Relaxed structures from a DFT study of interstitial C in HfZrO4 (Cmmm)

They can include metastable forms and reference structures, such as a clean host or a free molecule. Learned potentials proposed many of the starting structures, and made any amorphous part.

A periodic cell (CHf12O48Zr12, charge +1, atomic moments summing to 0.7 μB), relaxed in r2SCAN:
73
Lattice="6.855 -6.8707 0 -6.855 -6.8707 0 0 0 -9.7154" pbc="T T T"
O 0.019 -8.162 -8.152
Zr -3.48 -6.89 -8.155
O 0.006 -5.495 -8.202
O -3.484 -4.736 -8.164
O 0.036 -12.397 -8.145
Zr 0.054 -10.268 -8.135
O -3.425 -8.982 -8.145
O 3.432 -8.995 -8.072
Zr 3.404 -6.88 -8.111
O 3.423 -4.767 -8.119
Zr -0.053 -3.387 -8.129
O 0.032 -1.294 -8.127
O -1.364 -10.305 -6.599
Hf -0.029 -6.791 -6.584
O -2.108 -6.643 -6.643
Hf -3.456 -3.577 -6.575
Hf 0.047 -13.685 -6.497
Hf -3.438 -10.275 -6.543
O 1.345 -10.302 -6.504
O -4.737 -6.855 -6.472
O 2.074 -6.899 -6.465
O 4.776 -6.918 -6.486
O -1.379 -3.384 -6.466
O 1.353 -3.429 -6.547
O -0.559 -8.071 -5.068
Zr -0.134 -10.203 -4.965
O -0.02 -12.366 -4.883
O -3.389 -8.983 -4.899
Zr -3.23 -6.912 -4.908
Zr 3.47 -6.729 -4.881
O 0.084 -5.534 -4.904
O -3.348 -4.735 -4.875
O 3.477 -4.716 -4.905
Zr 0.083 -3.441 -4.914
O 0.053 -1.31 -4.909
O 2.909 -8.977 -4.533
C 1.605 -9.076 -4.018
Hf 0.104 -7.015 -3.367
O -1.322 -10.255 -3.255
Hf -6.782 -6.878 -3.3
O 4.807 -6.912 -3.299
O -4.701 -6.842 -3.328
O -1.257 -3.401 -3.287
O 1.398 -3.412 -3.278
Hf -3.408 -10.297 -3.248
O 1.497 -10.251 -3.239
O -2.033 -6.783 -3.212
O 2.143 -6.656 -3.246
Hf -3.195 -3.653 -3.151
O 0.031 -12.398 -1.682
O 3.481 -9.006 -1.688
O 0.026 -8.217 -1.672
Zr -3.41 -6.922 -1.663
O 0.027 -5.556 -1.709
O 0.042 -1.319 -1.667
Zr -0.067 -10.327 -1.59
O -3.418 -9 -1.642
Zr 3.475 -6.887 -1.648
O 3.502 -4.756 -1.647
Zr 0.091 -3.466 -1.639
O -3.405 -4.785 -1.549
O 1.358 -10.262 -0.06
O -4.779 -6.863 -0.066
Hf -0.003 -6.842 -0.096
O -1.334 -3.396 -0.057
O -1.341 -10.304 -0.018
Hf 3.432 -10.215 -0.028
Hf -6.85 -6.871 -0.045
O -2.08 -6.888 -0.036
O 2.105 -6.9 -0.046
O 4.784 -6.879 -0.004
Hf 3.425 -3.473 -0.031
O 1.36 -3.427 -0.008

A periodic cell (CHf12O48Zr12, charge +4), relaxed in HSE06:
73
Lattice="6.855 -6.8707 0 -6.855 -6.8707 0 0 0 -9.7154" pbc="T T T"
O 2.085 -6.858 -9.709
Hf 0.016 -6.84 -9.701
O 1.331 -3.465 -9.709
Hf 3.4 -3.483 -9.701
Hf 6.693 -7.029 -9.613
Hf -3.276 -3.293 -9.614
O -3.482 -8.922 -8.161
O 0.045 -8.27 -8.16
O -0.084 -12.465 -8.09
O 3.364 -8.953 -8.086
Zr 3.367 -6.807 -8.053
O -0.001 -5.582 -8.068
O -3.356 -4.727 -8.091
O 3.417 -4.74 -8.069
Zr 0.049 -3.517 -8.052
O 0.052 -1.37 -8.086
Zr -0.108 -10.382 -8.047
Zr -3.329 -6.811 -8.045
O -1.354 -10.305 -6.497
O 1.302 -10.346 -6.506
Hf 3.404 -10.326 -6.456
Hf -3.479 -10.221 -6.481
Hf 0.041 -6.971 -6.48
Hf -6.842 -6.868 -6.456
O -2.084 -6.887 -6.496
O 4.774 -6.899 -6.489
O -4.74 -6.847 -6.505
O -1.358 -3.424 -6.489
O 2.111 -6.886 -6.437
O 1.306 -3.435 -6.437
Zr 0.017 -10.333 -4.877
Zr -3.456 -6.859 -4.877
Zr 3.518 -6.83 -4.851
O -0.003 -5.569 -4.898
O 3.421 -4.753 -4.898
Zr -0.101 -3.491 -4.851
O 0.035 -12.445 -4.83
O -3.419 -8.966 -4.839
O 3.423 -8.969 -4.835
O -0.019 -8.226 -4.84
O -3.473 -4.748 -4.828
O -0.005 -1.353 -4.835
Hf 3.352 -10.214 -3.285
O 2.126 -6.877 -3.259
O -2.062 -6.823 -3.251
Hf 0.071 -6.824 -3.282
Hf 3.347 -3.497 -3.281
O 1.292 -3.446 -3.259
Hf 0.066 -0.106 -3.283
O -1.375 -10.371 -3.25
O 1.275 -10.231 -3.235
O -4.712 -6.958 -3.234
O 4.824 -6.825 -3.175
O -1.407 -3.496 -3.175
Zr -0.174 -10.143 -1.718
Zr -3.262 -7.05 -1.719
O -3.425 -9.015 -1.615
O 3.396 -9.013 -1.584
O -0.014 -8.177 -1.615
Zr 3.391 -6.858 -1.628
O 0.01 -5.543 -1.626
O 3.406 -4.779 -1.626
Zr 0.026 -3.464 -1.628
O 0.021 -1.308 -1.583
O 0.524 -12.3 -1.531
O -3.962 -4.892 -1.522
C -5.146 -5.162 -0.819
O 1.448 -10.846 -0.102
O -4.89 -6.346 -0.103
O -1.318 -10.347 -0.031
O 4.729 -6.875 0
O -2.121 -6.845 -0.03
O -1.313 -3.445 0.001

A periodic cell (CHf12O48Zr12, charge +3, net moment 1 μB), relaxed in HSE06:
73
Lattice="6.855 -6.8707 0 -6.855 -6.8707 0 0 0 -9.7154" pbc="T T T"
O -1.369 -10.296 -9.704
O 1.314 -10.286 -9.689
Hf 3.406 -10.215 -9.687
Hf 0.019 -6.894 -9.681
O 4.722 -6.87 -9.698
O 2.092 -6.815 -9.692
O 1.316 -3.55 -9.666
Hf 6.674 -6.708 -9.589
Hf 3.409 -3.586 -9.588
O 0.021 -12.379 -8.057
Zr -0.01 -10.233 -8.054
O -3.433 -8.993 -8.097
O 3.401 -8.971 -8.054
O 0.023 -8.167 -8.063
Zr -3.309 -6.891 -8.056
O -0.045 -5.525 -8.094
O -3.452 -4.792 -8.146
Zr -0.029 -3.413 -8.078
O -0.022 -1.287 -8.11
Zr 3.367 -6.905 -8.028
O 3.42 -4.786 -8.005
O -1.362 -10.258 -6.46
O -4.73 -6.867 -6.512
O -2.075 -6.879 -6.49
O 4.789 -6.874 -6.48
Hf 0.04 -6.79 -6.451
Hf -3.453 -3.491 -6.469
O -1.355 -3.423 -6.459
O 1.304 -3.392 -6.452
Hf 0.029 -0.043 -6.459
O 1.314 -10.308 -6.45
Hf -3.458 -10.247 -6.441
O 2.112 -6.838 -6.416
O -0.02 -12.381 -4.863
Zr -0.041 -10.243 -4.851
O 3.422 -8.959 -4.881
O 0.021 -8.179 -4.872
Zr -3.445 -6.854 -4.885
O -3.466 -8.964 -4.802
Zr 3.524 -6.89 -4.848
O -0.018 -5.514 -4.821
O 3.449 -4.756 -4.829
O -3.385 -4.743 -4.823
Zr -0.04 -3.41 -4.829
O 0.042 -1.284 -4.803
Hf 0.06 -13.587 -3.304
Hf 3.399 -10.205 -3.258
O -2.043 -6.902 -3.284
Hf 0.074 -6.911 -3.265
O 2.135 -6.833 -3.251
O -4.711 -6.716 -3.291
Hf 3.38 -3.52 -3.292
O 1.307 -10.305 -3.231
O -1.384 -10.238 -3.185
O 4.827 -6.898 -3.171
O 1.315 -3.485 -3.217
O -1.34 -3.328 -3.164
Zr -3.232 -6.616 -1.74
O 0.006 -12.433 -1.573
Zr -0.006 -10.275 -1.597
O 3.369 -8.92 -1.606
O 0.024 -8.194 -1.607
Zr 3.391 -6.848 -1.619
O -0.058 -5.582 -1.621
O -3.42 -4.674 -1.606
O 3.445 -4.715 -1.603
Zr -0.007 -3.596 -1.595
O 0.625 -1.352 -1.474
O -3.927 -8.839 -1.389
C -4.946 -8.002 -1.121
O -4.82 -7.173 -0.044
O -2.096 -6.882 -0.033
O -1.342 -3.341 -0.025

A periodic cell (CHf12O48Zr12, charge +2), relaxed in HSE06:
73
Lattice="6.855 -6.8707 0 -6.855 -6.8707 0 0 0 -9.7154" pbc="T T T"
O -1.289 -10.457 -9.662
O 1.342 -10.299 -9.701
O -2.132 -6.857 -9.709
O 2.026 -6.884 -9.702
O 4.618 -6.866 -9.696
Hf -0.029 -6.848 -9.677
Hf 3.474 -3.505 -9.703
O 1.367 -3.412 -9.705
O -5.067 -7.067 -9.594
Hf 6.507 -6.526 -9.529
Zr 0.042 -10.2 -8.052
O -3.395 -8.984 -8.123
O 3.412 -8.991 -8.096
O -0.012 -8.138 -8.071
O -0.008 -5.482 -8.097
O -3.446 -4.802 -8.104
O 3.415 -4.797 -8.061
Zr 0.008 -3.342 -8.09
O -0.143 -1.238 -8.126
Zr -3.334 -6.895 -8.027
Zr 3.293 -6.906 -8.035
O -0.02 -12.327 -7.932
Hf -3.411 -10.308 -6.466
O 1.358 -10.271 -6.451
O -1.321 -10.235 -6.462
O -4.77 -6.917 -6.515
O -2.086 -6.856 -6.493
O 4.741 -6.898 -6.482
Hf 0.01 -6.764 -6.458
Hf -3.402 -3.441 -6.464
O -1.308 -3.391 -6.459
O 1.333 -3.346 -6.465
O 2.074 -6.866 -6.407
Hf -0.011 -0.067 -6.445
O -0.028 -12.375 -4.885
Zr 0.01 -10.239 -4.856
O 0.007 -8.162 -4.877
Zr -3.482 -6.885 -4.884
O -3.379 -4.769 -4.867
O 3.454 -4.783 -4.856
O -3.426 -8.986 -4.837
O 3.449 -8.991 -4.835
Zr 3.506 -6.893 -4.837
O 0.004 -5.493 -4.821
Zr 0.017 -3.383 -4.826
O -0.003 -1.273 -4.77
Hf 0.02 -13.54 -3.3
O -2.057 -6.911 -3.342
Hf 0.037 -6.897 -3.27
O 2.09 -6.89 -3.262
O -4.757 -6.748 -3.335
O -1.296 -10.352 -3.243
Hf -3.387 -10.341 -3.231
O 1.343 -10.314 -3.218
O 4.797 -6.898 -3.16
Hf -3.415 -3.468 -3.229
O -1.298 -3.366 -3.169
O 1.358 -3.383 -3.191
Zr -3.235 -6.928 -1.742
O -0.027 -12.388 -1.572
Zr 0.01 -10.251 -1.605
O -3.168 -9.051 -1.603
O 3.4 -8.998 -1.611
O -0.048 -8.176 -1.602
Zr 3.323 -6.911 -1.63
O -0.014 -5.555 -1.627
O -3.405 -4.821 -1.601
O 3.382 -4.81 -1.618
Zr 0.037 -3.578 -1.598
O 0.445 -1.166 -1.335
C -5.195 -7.648 -1.03
Hf -3.416 -3.461 0
O -1.307 -3.39 -0.025

A periodic cell (CHf12O48Zr12, charge +1, net moment 1 μB), relaxed in HSE06:
73
Lattice="6.855 -6.8707 0 -6.855 -6.8707 0 0 0 -9.7154" pbc="T T T"
O -1.366 -10.345 -9.654
O 1.275 -10.089 -9.71
Hf -0.024 -6.861 -9.702
O -4.923 -6.813 -9.705
O -2.123 -6.821 -9.698
O 2.038 -6.848 -9.677
O 4.671 -6.838 -9.667
Hf 3.357 -3.44 -9.653
Hf -3.534 -3.588 -9.586
O 1.267 -3.408 -9.637
C -5.03 -5.642 -8.932
O 0.526 -12.412 -8.421
Zr -0.036 -10.16 -8.079
O 3.347 -8.963 -8.051
O -3.409 -8.924 -8.068
O -0.037 -5.54 -8.052
Zr -0.178 -3.477 -8.05
O -0.081 -1.31 -8.079
O -0.051 -8.157 -8.045
Zr 3.343 -6.878 -8.039
Zr -3.303 -6.765 -7.989
O 3.379 -4.754 -8.045
O -2.871 -4.645 -7.885
O -1.332 -10.351 -6.477
Hf -3.47 -10.251 -6.455
O 1.34 -10.327 -6.488
O 4.792 -6.825 -6.483
O 1.301 -3.421 -6.474
Hf 3.457 -10.229 -6.374
O -4.76 -6.866 -6.441
O -2.079 -6.869 -6.36
O 2.085 -6.865 -6.407
Hf 0.009 -6.837 -6.407
Hf 0.029 -0.14 -6.386
O -1.304 -3.225 -6.323
O -0.006 -12.424 -4.884
Zr 0.018 -10.316 -4.847
O -3.46 -8.955 -4.809
O 3.425 -8.923 -4.757
O 0.002 -8.211 -4.836
Zr -3.476 -6.835 -4.816
Zr 3.475 -6.822 -4.819
O -0.005 -5.535 -4.811
O -3.447 -4.735 -4.802
O 3.401 -4.739 -4.827
Zr 0.049 -3.452 -4.796
O 0.052 -1.303 -4.795
Hf -0.003 -13.647 -3.21
O -1.341 -10.315 -3.23
O 1.307 -10.332 -3.195
O -2.101 -6.868 -3.213
Hf 0.002 -6.904 -3.215
O 2.077 -6.864 -3.225
O -4.773 -6.83 -3.18
O 4.751 -6.833 -3.182
O -1.338 -3.452 -3.203
O 1.34 -3.43 -3.175
Hf 3.423 -3.437 -3.196
Hf 3.431 -10.275 -3.145
O -0.026 -1.352 -1.685
Zr -0.045 -10.321 -1.585
O -3.458 -8.954 -1.559
O -0.076 -8.193 -1.595
Zr -3.364 -6.888 -1.646
Zr 3.337 -6.899 -1.6
O -0.012 -5.559 -1.596
O -3.453 -4.788 -1.572
O 3.387 -4.759 -1.571
Zr -0.019 -3.483 -1.58
O -0.055 -12.434 -1.549
O 3.403 -8.984 -1.528
Hf 6.615 -7.088 -0.083
O -1.377 -3.355 -0.021

A periodic cell (CHf12O48Zr12), relaxed in HSE06:
73
Lattice="6.855 -6.8707 0 -6.855 -6.8707 0 0 0 -9.7154" pbc="T T T"
O -1.33 -10.288 -9.699
O 1.326 -10.247 -9.685
Hf 3.426 -10.238 -9.687
O -4.774 -6.965 -9.688
O -2.082 -6.963 -9.687
Hf 0.015 -6.866 -9.7
Hf 6.839 -6.867 -9.698
Hf 3.426 -3.504 -9.699
O -1.328 -3.377 -9.685
O 1.329 -3.416 -9.696
O -3.432 -4.833 -8.161
O 0.026 -12.391 -8.101
Zr -0.003 -10.286 -8.077
O -3.429 -8.999 -8.084
O 3.428 -9 -8.05
O 0.02 -8.184 -8.061
Zr -3.429 -6.945 -8.093
Zr 3.426 -6.886 -8.104
O -0.032 -5.519 -8.102
O 3.43 -4.76 -8.073
Zr -0.001 -3.415 -8.077
O -0.021 -1.314 -8.061
Hf -3.43 -3.654 -6.578
Hf -0.015 -13.705 -6.465
Hf -3.429 -10.285 -6.47
O 1.35 -10.334 -6.461
O -4.757 -6.871 -6.46
O -2.1 -6.869 -6.461
Hf 0.014 -6.833 -6.465
O 2.067 -6.715 -6.511
O 4.785 -6.729 -6.505
O -1.356 -3.455 -6.457
O -1.33 -10.267 -6.447
O 1.327 -3.397 -6.447
O 3.395 -8.734 -5.431
O 0.038 -12.371 -4.86
Zr 3.428 -6.712 -4.875
O -0.039 -5.5 -4.859
O -3.428 -4.787 -4.879
Zr 0.008 -10.275 -4.837
O -3.428 -8.966 -4.815
O 0.056 -8.165 -4.825
Zr -3.428 -6.939 -4.844
O 3.428 -4.671 -4.847
Zr -0.009 -3.404 -4.834
O -0.06 -1.294 -4.822
C 3.437 -8.754 -4.151
Hf -0.007 -13.661 -3.217
O 1.368 -10.367 -3.218
O -1.322 -10.283 -3.22
O -4.742 -6.788 -3.208
O -2.113 -6.788 -3.208
Hf 0.005 -6.793 -3.218
O 2.04 -6.622 -3.2
O 4.816 -6.606 -3.193
O -1.365 -3.502 -3.215
Hf 3.428 -3.485 -3.183
O 1.322 -3.411 -3.219
Hf -3.427 -3.829 -3.107
Zr 3.43 -6.971 -1.692
O 0.055 -12.378 -1.56
Zr 0.008 -10.278 -1.593
O -3.425 -9.01 -1.601
O 3.425 -9.041 -1.58
O 0.024 -8.175 -1.638
Zr -3.428 -6.963 -1.565
O -0.051 -5.509 -1.562
O 3.422 -4.775 -1.578
Zr -0.007 -3.407 -1.591
O -0.027 -1.304 -1.637
O -3.426 -4.866 -1.382
O 2.103 -6.883 -0.011
O 4.752 -6.881 -0.012

A periodic cell (CHf12O48Zr12, charge -1, net moment 1 μB), relaxed in HSE06:
73
Lattice="6.855 -6.8707 0 -6.855 -6.8707 0 0 0 -9.7154" pbc="T T T"
O 1.286 -10.384 -9.675
O 2.076 -6.87 -9.68
O -4.756 -6.845 -9.7
O 1.303 -3.468 -9.679
O -0.06 -12.433 -8.097
Zr -0.078 -10.335 -8.097
O -3.443 -8.986 -8.098
O 3.427 -9.011 -8.098
O -0.041 -8.222 -8.098
Zr -3.414 -6.91 -8.097
Zr 3.455 -6.912 -8.097
O -0.054 -5.556 -8.097
O -3.433 -4.814 -8.098
O 3.457 -4.785 -8.098
Zr -0.063 -3.445 -8.098
O -0.022 -1.345 -8.097
O 1.286 -10.385 -6.522
O -2.1 -6.874 -6.462
Hf -0.011 -6.886 -6.48
O 2.075 -6.871 -6.517
O -4.756 -6.845 -6.496
Hf -3.471 -3.507 -6.481
O 1.303 -3.468 -6.517
Hf 3.396 -3.451 -6.471
O -1.367 -3.444 -6.453
Hf -0.001 -0.011 -6.474
O -1.365 -10.321 -6.447
O 4.751 -6.893 -6.44
O 3.185 -9.001 -5.004
O 0.034 -12.435 -4.866
Zr 0.022 -10.334 -4.858
O -3.443 -8.972 -4.862
O -0.002 -8.218 -4.866
Zr 3.357 -6.887 -4.859
Zr -3.455 -6.832 -4.851
O -0.003 -5.56 -4.865
O 3.317 -4.746 -4.884
Zr 0.012 -3.443 -4.867
O 0.124 -1.364 -4.926
O -3.433 -4.739 -4.804
Hf -3.429 -10.301 -3.241
O -1.336 -10.326 -3.241
O 1.335 -10.283 -3.24
Hf 3.463 -10.057 -3.242
C 4.794 -7.7 -3.242
O -4.757 -6.919 -3.24
O -2.106 -6.886 -3.24
Hf -0.04 -6.886 -3.241
O 2.04 -6.849 -3.239
O 4.761 -6.277 -3.243
O -1.332 -3.468 -3.24
O 1.321 -3.443 -3.24
Hf -0.002 -0.049 -3.24
O -3.433 -4.739 -1.677
O 0.033 -12.436 -1.614
Zr 0.021 -10.334 -1.623
O -3.443 -8.974 -1.618
O -0.002 -8.217 -1.614
Zr 3.359 -6.887 -1.62
Zr -3.454 -6.831 -1.631
O -0.004 -5.56 -1.616
O 3.319 -4.746 -1.597
Zr 0.012 -3.443 -1.614
O 0.125 -1.363 -1.553
O 3.19 -9 -1.478
O -1.365 -10.322 -0.033
O -2.101 -6.874 -0.017
Hf -0.011 -6.886 0
O 4.751 -6.893 -0.04
Hf -3.471 -3.507 0
Hf 3.396 -3.451 -0.008
O -1.367 -3.445 -0.027
Hf 0.001 -0.012 -0.003

A periodic cell (CHf12O48Zr12, charge -2), relaxed in HSE06:
73
Lattice="6.855 -6.8707 0 -6.855 -6.8707 0 0 0 -9.7154" pbc="T T T"
O 1.277 -10.403 -9.672
O 2.076 -6.88 -9.675
O -4.748 -6.836 -9.698
O 1.295 -3.469 -9.673
O -0.042 -12.437 -8.098
Zr -0.088 -10.344 -8.097
O -3.451 -8.975 -8.097
O 3.419 -9.02 -8.099
O -0.04 -8.231 -8.098
Zr -3.387 -6.903 -8.097
Zr 3.416 -6.91 -8.096
O -0.058 -5.56 -8.098
O -3.426 -4.814 -8.099
O 3.454 -4.773 -8.098
Zr -0.074 -3.453 -8.099
O 0.003 -1.356 -8.098
O 1.277 -10.402 -6.523
O -2.093 -6.878 -6.458
Hf 0.016 -6.893 -6.473
O 2.075 -6.882 -6.52
O 4.776 -6.903 -6.477
O -4.749 -6.833 -6.498
Hf -3.481 -3.506 -6.475
O 1.294 -3.472 -6.522
Hf 3.388 -3.444 -6.467
Hf 0.01 -0.022 -6.476
O -1.369 -10.317 -6.449
O -1.37 -3.437 -6.45
O 3.151 -9.015 -5.011
O 0 -12.44 -4.869
Zr 0.018 -10.339 -4.855
O -3.45 -8.971 -4.854
O -0.009 -8.226 -4.865
O -0.009 -5.559 -4.866
O 3.31 -4.727 -4.904
Zr 0.014 -3.44 -4.863
O 0.165 -1.375 -4.928
Zr 3.474 -6.898 -4.817
Zr -3.462 -6.827 -4.835
O -3.427 -4.737 -4.805
O -1.333 -10.32 -3.239
O 1.331 -10.293 -3.241
Hf 3.467 -10.011 -3.24
C 4.75 -7.7 -3.244
O -4.778 -6.899 -3.24
O -2.104 -6.884 -3.24
Hf -0.002 -6.884 -3.241
O 2.041 -6.856 -3.241
Hf 6.758 -6.931 -3.24
O 4.692 -6.165 -3.234
O 1.321 -3.463 -3.24
Hf 3.427 -3.459 -3.24
O -1.334 -3.446 -3.24
Zr 3.473 -6.902 -1.662
O -3.428 -4.737 -1.677
O 0.005 -12.44 -1.611
Zr 0.024 -10.338 -1.625
O -3.449 -8.972 -1.627
O -0.007 -8.225 -1.615
Zr -3.461 -6.825 -1.647
O -0.009 -5.56 -1.614
O 3.305 -4.727 -1.576
Zr 0.017 -3.44 -1.617
O 0.16 -1.374 -1.552
O 3.148 -9.014 -1.469
O -1.368 -10.317 -0.032
O -2.094 -6.877 -0.022
Hf 0.016 -6.892 -0.006
O 4.775 -6.903 -0.005
Hf -3.479 -3.505 -0.004
O -1.37 -3.439 -0.031
Hf 3.391 -3.444 -0.013
Hf 0.01 -0.02 -0.003

A periodic cell (CHf12O48Zr12, charge +4), relaxed in DD-RSH-CAM:
73
Lattice="6.855 -6.8707 0 -6.855 -6.8707 0 0 0 -9.7154" pbc="T T T"
O 2.086 -6.861 -9.707
Hf 0.014 -6.837 -9.7
O 1.331 -3.461 -9.708
Hf 3.404 -3.486 -9.701
Hf 6.694 -7.02 -9.612
Hf -3.277 -3.303 -9.613
O -3.473 -8.935 -8.153
O 0.036 -8.258 -8.153
O -0.087 -12.46 -8.083
O 3.372 -8.957 -8.087
Zr 3.367 -6.808 -8.051
O -0.003 -5.581 -8.071
O -3.353 -4.733 -8.084
O 3.42 -4.739 -8.071
Zr 0.049 -3.513 -8.052
O 0.045 -1.364 -8.087
Zr -0.111 -10.377 -8.041
Zr -3.327 -6.816 -8.04
O -1.349 -10.308 -6.495
O 1.3 -10.343 -6.503
Hf -3.478 -10.229 -6.475
Hf 0.04 -6.963 -6.475
Hf -6.846 -6.865 -6.456
O -2.089 -6.884 -6.495
O 4.767 -6.894 -6.487
O -4.738 -6.849 -6.502
Hf -3.447 -3.458 -6.458
O -1.35 -3.428 -6.487
O 2.112 -6.883 -6.442
O 1.305 -3.438 -6.442
Zr 0.022 -10.329 -4.875
Zr -3.46 -6.863 -4.875
Zr 3.513 -6.833 -4.856
O -0.006 -5.566 -4.893
O 3.423 -4.755 -4.893
Zr -0.096 -3.488 -4.856
O 0.029 -12.443 -4.833
O -3.42 -8.971 -4.843
O 3.422 -8.973 -4.837
O -0.018 -8.222 -4.844
O -3.468 -4.749 -4.833
O -0.005 -1.349 -4.835
Hf 3.357 -10.217 -3.289
O 2.126 -6.876 -3.259
Hf 0.065 -6.823 -3.284
Hf 3.352 -3.498 -3.284
O 1.29 -3.446 -3.258
Hf 0.06 -0.103 -3.288
O -1.368 -10.361 -3.247
O 1.277 -10.228 -3.243
O -4.715 -6.963 -3.242
O -2.07 -6.833 -3.247
O 4.81 -6.833 -3.18
O -1.393 -3.488 -3.18
Zr -0.163 -10.137 -1.719
Zr -3.273 -7.055 -1.72
O -3.431 -9.023 -1.616
O 3.397 -9.025 -1.585
O -0.008 -8.169 -1.616
Zr 3.386 -6.862 -1.628
O 0.011 -5.543 -1.627
O 3.405 -4.78 -1.627
Zr 0.029 -3.461 -1.628
O 0.019 -1.297 -1.585
O 0.536 -12.291 -1.524
O -3.974 -4.902 -1.52
C -5.146 -5.162 -0.817
O 1.45 -10.861 -0.105
O -4.892 -6.332 -0.105
O -1.307 -10.342 -0.03
O -2.131 -6.851 -0.03
O 4.723 -6.874 0
O -1.306 -3.447 -0.001

A periodic cell (CHf12O48Zr12, charge +3, net moment 1 μB), relaxed in DD-RSH-CAM:
73
Lattice="6.855 -6.8707 0 -6.855 -6.8707 0 0 0 -9.7154" pbc="T T T"
O -1.362 -10.297 -9.705
O 1.313 -10.284 -9.69
Hf 3.41 -10.216 -9.685
Hf 0.018 -6.895 -9.682
O 4.716 -6.868 -9.699
O 2.092 -6.828 -9.692
O 1.314 -3.548 -9.66
Hf 6.675 -6.714 -9.585
Hf 3.412 -3.576 -9.586
O 0.011 -12.379 -8.056
Zr -0.008 -10.232 -8.057
O -3.425 -8.99 -8.087
O 3.408 -8.972 -8.057
O 0.01 -8.167 -8.066
Zr -3.31 -6.887 -8.057
O -0.036 -5.532 -8.09
O -3.449 -4.782 -8.141
Zr -0.028 -3.417 -8.075
O -0.033 -1.289 -8.1
Zr 3.367 -6.904 -8.031
O 3.421 -4.785 -8.01
O -1.352 -10.264 -6.457
O 1.311 -10.299 -6.452
O -4.73 -6.863 -6.509
O -2.081 -6.873 -6.495
O 4.776 -6.871 -6.474
Hf 0.035 -6.795 -6.454
Hf -3.446 -3.49 -6.469
O -1.348 -3.423 -6.456
O 1.304 -3.4 -6.452
Hf 0.025 -0.043 -6.459
Hf -3.453 -10.246 -6.444
O 2.115 -6.847 -6.422
O -0.018 -12.382 -4.862
O 3.427 -8.96 -4.877
O 0.016 -8.176 -4.868
Zr -3.448 -6.854 -4.884
Zr -0.034 -10.244 -4.85
O -3.46 -8.966 -4.809
Zr 3.517 -6.892 -4.847
O -0.013 -5.522 -4.825
O 3.445 -4.756 -4.832
O -3.388 -4.738 -4.829
Zr -0.034 -3.412 -4.832
O 0.036 -1.283 -4.806
Hf 0.053 -13.585 -3.305
Hf 3.406 -10.207 -3.258
O -2.049 -6.891 -3.28
Hf 0.069 -6.911 -3.263
O -4.714 -6.711 -3.302
Hf 3.388 -3.521 -3.299
O 1.309 -10.296 -3.23
O -1.374 -10.247 -3.188
O 4.812 -6.889 -3.174
O 2.134 -6.839 -3.247
O 1.318 -3.485 -3.221
O -1.328 -3.342 -3.167
Zr -3.233 -6.607 -1.738
O 0.004 -12.442 -1.573
Zr -0.004 -10.278 -1.597
O 3.384 -8.92 -1.607
O 0.018 -8.195 -1.607
Zr 3.387 -6.846 -1.618
O -0.042 -5.587 -1.62
O -3.421 -4.666 -1.609
O 3.436 -4.704 -1.602
Zr 0.003 -3.609 -1.593
O 0.631 -1.352 -1.469
O -3.945 -8.833 -1.378
C -4.954 -7.993 -1.123
O -4.829 -7.184 -0.047
O -2.104 -6.868 -0.03
O -1.333 -3.353 -0.025

A periodic cell (CHf12O48Zr12, charge +2), relaxed in DD-RSH-CAM:
73
Lattice="6.855 -6.8707 0 -6.855 -6.8707 0 0 0 -9.7154" pbc="T T T"
O -1.285 -10.43 -9.663
O 1.337 -10.3 -9.699
O -2.139 -6.865 -9.708
Hf -0.025 -6.859 -9.678
O 2.03 -6.883 -9.702
O 4.611 -6.862 -9.695
Hf -3.418 -3.457 -9.714
Hf 3.476 -3.502 -9.703
O 1.362 -3.416 -9.707
O -5.068 -7.057 -9.592
Hf 6.511 -6.539 -9.528
O -3.399 -8.983 -8.118
O 3.414 -8.99 -8.094
O -0.011 -8.138 -8.068
O -0.011 -5.495 -8.097
O -3.438 -4.795 -8.104
O 3.419 -4.791 -8.063
Zr 0.004 -3.35 -8.092
O -0.142 -1.242 -8.113
Zr 0.039 -10.201 -8.046
Zr -3.333 -6.891 -8.022
Zr 3.296 -6.902 -8.037
O -0.033 -12.325 -7.938
Hf -3.414 -10.308 -6.465
O 1.356 -10.272 -6.453
O -1.318 -10.239 -6.459
O -4.769 -6.907 -6.513
O -2.089 -6.857 -6.494
O 4.734 -6.893 -6.478
Hf 0.012 -6.767 -6.455
Hf -3.402 -3.44 -6.463
O -1.303 -3.398 -6.459
O 1.326 -3.359 -6.468
O 2.08 -6.865 -6.412
Hf -0.015 -0.06 -6.447
O -0.021 -12.377 -4.877
Zr 0.011 -10.239 -4.86
O 0.012 -8.163 -4.878
Zr -3.486 -6.883 -4.885
O -3.386 -4.766 -4.865
O 3.453 -4.781 -4.858
O -3.43 -8.987 -4.841
O 3.451 -8.99 -4.835
Zr 3.505 -6.889 -4.838
O 0.007 -5.498 -4.824
Zr 0.018 -3.385 -4.826
O -0.003 -1.272 -4.779
Hf 0.018 -13.545 -3.299
O -2.061 -6.912 -3.343
Hf 0.037 -6.902 -3.279
O 2.094 -6.888 -3.259
O -4.755 -6.757 -3.34
Hf -3.386 -10.338 -3.234
O -1.292 -10.341 -3.247
O 1.34 -10.311 -3.219
O 4.788 -6.894 -3.164
Hf -3.416 -3.464 -3.23
O -1.293 -3.375 -3.172
O 1.352 -3.394 -3.192
Zr -3.23 -6.922 -1.744
O -0.04 -12.39 -1.574
Zr 0.011 -10.255 -1.607
O -3.182 -9.053 -1.609
O 3.403 -8.997 -1.611
O -0.041 -8.176 -1.607
Zr 3.324 -6.905 -1.629
O -0.014 -5.566 -1.627
O -3.405 -4.812 -1.602
O 3.388 -4.806 -1.617
Zr 0.039 -3.597 -1.599
O 0.465 -1.153 -1.321
C -5.191 -7.634 -1.015
O -1.302 -3.396 -0.026
